Relaxed structures: Mn2FeMoO6

In Mn2FeMoO6, every Fe atom was replaced by Co, Ni or Cu. Each began in the structure of Mn2FeMoO6, and the atoms and the lattice relaxed within its symmetry.

Mn2NiMoO6 (R3), spin-polarized, relaxed in PBEsol (doubtful):
{"group": "R3", "cell": {"a": 4.851, "c": 14.289}, "sites": [["Mn", "3a", 0, 0, 0.4777], ["Mn", "3a", 0, 0, 0.9804], ["Mo", "3a", 0, 0, 0.7914], ["Ni", "3a", 0, 0, 0.2873], ["O", "9b", 0.0201, 0.3404, 0.5504], ["O", "9b", 0.0209, 0.6731, 0.0535]]}

Mn2CuMoO6 (R3), spin-polarized, relaxed in r2SCAN (doubtful):
{"group": "R3", "cell": {"a": 5.172, "c": 14.324}, "sites": [["Cu", "3a", 0, 0, 0.7599], ["Mn", "3a", 0, 0, 0.0119], ["Mn", "3a", 0, 0, 0.5124], ["Mo", "3a", 0, 0, 0.2149], ["O", "9b", 0.0049, 0.6563, 0.9358], ["O", "9b", 0.0198, 0.3003, 0.1149]]}
